Crystal record: TaNb3RuN5 (P3m1)

This crystal was modelled from TaNb3VN5 (P3m1; itself made from NbN by substitution) by replacing V by Ru.

We optimised the atoms and lattice with plane-wave PBEsol in our DFT code, keeping the symmetry. We then ran the hybrid HSE06 (our DFT code) on the result. For comparison we relaxed it with the machine-learned potential PET-OMat-S.

Computing times, on virtual CPUs of a shared AMD EPYC server
Method | k-points | One run
PBEsol (our DFT code) | 12×12×2 | 34 s on 1 CPU
r2SCAN (our DFT code) | 12×12×2 | 46 s on 1 CPU
TM (VASP) | 12×12×2 | not given
HSE06 (our DFT code) | 11×11×2 | 75 s on 4 CPUs
PET-OMat-S | n/a | under 1 s on 1 CPU
One run is the wall time to compute the 10-atom cell from scratch, at fixed geometry with those k-points, plus any analysis of its bands, orbitals and charges, which differs between methods.

A machine-learned potential finds that this structure, once disturbed, distorts and gains at least 69 meV per atom. HSE06 tends to make a metal's bands too wide and its moments too large, so a GGA is often nearer to measurement. The density of states is a broadened average over interpolated bands, and can be 20% or more from the value at the Fermi level itself.

The crystal is trigonal (P3m1). Its primitive cell in POSCAR format:
TaNb3RuN5
1.0
2.9322 0 0
-1.4661 2.5394 0
0 0 14.2006
N Ru Nb Ta
5 1 3 1
Direct
0.6667 0.3333 0.9999
0.6667 0.3333 0.1999
0.6667 0.3333 0.3922
0.6667 0.3333 0.6093
0.6667 0.3333 0.7993
0 0 0.4989
0 0 0.101
0 0 0.3037
0 0 0.8994
0 0 0.6963

Formation energy (eV/atom): PBEsol gives −0.876, PET-OMat-S gives −0.745
Volume per atom (Å³): PBEsol gives 10.57, PET-OMat-S gives 10.96
Density of states at E_F (states/eV per atom): PBEsol gives 0.42, HSE06 gives 0.32
Highest phonon at Γ (cm⁻¹): PBEsol gives 624, PET-OMat-S gives 645

It has no band gap in PBEsol. It has none in HSE06 either. Local-orbital PBEsol in the program SIESTA disagrees on the formation energy, giving −1.120 eV/atom.

At 0 K, PBEsol finds it unstable, with imaginary vibration at the zone centre (down to 181i cm⁻¹).